Relaxed structures: In2Ga2PAs3

In In2Ga2PAs3, every P atom was replaced by N or Sb. Each began in the structure of In2Ga2PAs3, and the atoms and the lattice relaxed within its symmetry.

In2Ga2PAs3 (R3m), relaxed in r2SCAN (our DFT code):
{"group": "R3m", "cell": {"a": 4.123, "c": 40.664}, "sites": [["As", "3a", 0, 0, 0.2523], ["As", "3a", 0, 0, 0.4962], ["As", "3a", 0, 0, 0.9982], ["Ga", "3a", 0, 0, 0.4361], ["Ga", "3a", 0, 0, 0.9381], ["In", "3a", 0, 0, 0.1874], ["In", "3a", 0, 0, 0.6894], ["P", "3a", 0, 0, 0.7523]]}

In2Ga2PAs3 (R3m), relaxed in PBEsol (our DFT code):
{"group": "R3m", "cell": {"a": 4.111, "c": 40.544}, "sites": [["As", "3a", 0, 0, 0.0018], ["As", "3a", 0, 0, 0.5038], ["As", "3a", 0, 0, 0.7477], ["Ga", "3a", 0, 0, 0.062], ["Ga", "3a", 0, 0, 0.5641], ["In", "3a", 0, 0, 0.3105], ["In", "3a", 0, 0, 0.8126], ["P", "3a", 0, 0, 0.2476]]}

In2Ga2PAs3 (R3m), relaxed in r2SCAN+D4 (our DFT code):
{"group": "R3m", "cell": {"a": 4.106, "c": 40.525}, "sites": [["As", "3a", 0, 0, 0.2523], ["As", "3a", 0, 0, 0.4962], ["As", "3a", 0, 0, 0.9981], ["Ga", "3a", 0, 0, 0.4361], ["Ga", "3a", 0, 0, 0.938], ["In", "3a", 0, 0, 0.1875], ["In", "3a", 0, 0, 0.6894], ["P", "3a", 0, 0, 0.7523]]}

In2Ga2NAs3 (R3m), unstable to distortion according to a learned potential, relaxed in r2SCAN (our DFT code):
{"group": "R3m", "cell": {"a": 3.981, "c": 39.539}, "sites": [["As", "3a", 0, 0, 0.5084], ["As", "3a", 0, 0, 0.7477], ["As", "3a", 0, 0, 0.9985], ["Ga", "3a", 0, 0, 0.0598], ["Ga", "3a", 0, 0, 0.5701], ["In", "3a", 0, 0, 0.3029], ["In", "3a", 0, 0, 0.8141], ["N", "3a", 0, 0, 0.2485]]}

In2Ga2NAs3 (R3m), unstable to distortion according to a learned potential, relaxed in PBEsol (our DFT code):
{"group": "R3m", "cell": {"a": 3.959, "c": 39.574}, "sites": [["As", "3a", 0, 0, 0.0015], ["As", "3a", 0, 0, 0.2522], ["As", "3a", 0, 0, 0.4914], ["Ga", "3a", 0, 0, 0.4294], ["Ga", "3a", 0, 0, 0.9403], ["In", "3a", 0, 0, 0.1861], ["In", "3a", 0, 0, 0.6975], ["N", "3a", 0, 0, 0.7517]]}

In2Ga2NAs3 (R3m), unstable to distortion according to a learned potential, relaxed in LDA (CP2K):
{"group": "R3m", "cell": {"a": 3.934, "c": 39.335}, "sites": [["As", "3a", 0, 0, 0.5086], ["As", "3a", 0, 0, 0.7477], ["As", "3a", 0, 0, 0.9985], ["Ga", "3a", 0, 0, 0.0597], ["Ga", "3a", 0, 0, 0.5705], ["In", "3a", 0, 0, 0.3026], ["In", "3a", 0, 0, 0.8139], ["N", "3a", 0, 0, 0.2483]]}

In2Ga2SbAs3 (R3m), relaxed in r2SCAN (our DFT code):
{"group": "R3m", "cell": {"a": 4.249, "c": 41.672}, "sites": [["As", "3a", 0, 0, 0.2522], ["As", "3a", 0, 0, 0.4998], ["As", "3a", 0, 0, 0.9954], ["Ga", "3a", 0, 0, 0.4411], ["Ga", "3a", 0, 0, 0.9365], ["In", "3a", 0, 0, 0.1886], ["In", "3a", 0, 0, 0.6843], ["Sb", "3a", 0, 0, 0.7522]]}

In2Ga2SbAs3 (R3m), relaxed in PBEsol (our DFT code):
{"group": "R3m", "cell": {"a": 4.236, "c": 41.535}, "sites": [["As", "3a", 0, 0, 0.2523], ["As", "3a", 0, 0, 0.4998], ["As", "3a", 0, 0, 0.9954], ["Ga", "3a", 0, 0, 0.441], ["Ga", "3a", 0, 0, 0.9363], ["In", "3a", 0, 0, 0.1888], ["In", "3a", 0, 0, 0.6843], ["Sb", "3a", 0, 0, 0.7521]]}

In2Ga2SbAs3 (R3m), relaxed in r2SCAN+D4 (our DFT code):
{"group": "R3m", "cell": {"a": 4.233, "c": 41.514}, "sites": [["As", "3a", 0, 0, 0.2522], ["As", "3a", 0, 0, 0.4998], ["As", "3a", 0, 0, 0.9954], ["Ga", "3a", 0, 0, 0.441], ["Ga", "3a", 0, 0, 0.9364], ["In", "3a", 0, 0, 0.1887], ["In", "3a", 0, 0, 0.6843], ["Sb", "3a", 0, 0, 0.7521]]}

In2Ga2SbAs3 (R3m), relaxed in LDA (CP2K):
{"group": "R3m", "cell": {"a": 4.206, "c": 41.235}, "sites": [["As", "3a", 0, 0, 0.0046], ["As", "3a", 0, 0, 0.5002], ["As", "3a", 0, 0, 0.7477], ["Ga", "3a", 0, 0, 0.0637], ["Ga", "3a", 0, 0, 0.5591], ["In", "3a", 0, 0, 0.3156], ["In", "3a", 0, 0, 0.8112], ["Sb", "3a", 0, 0, 0.2479]]}
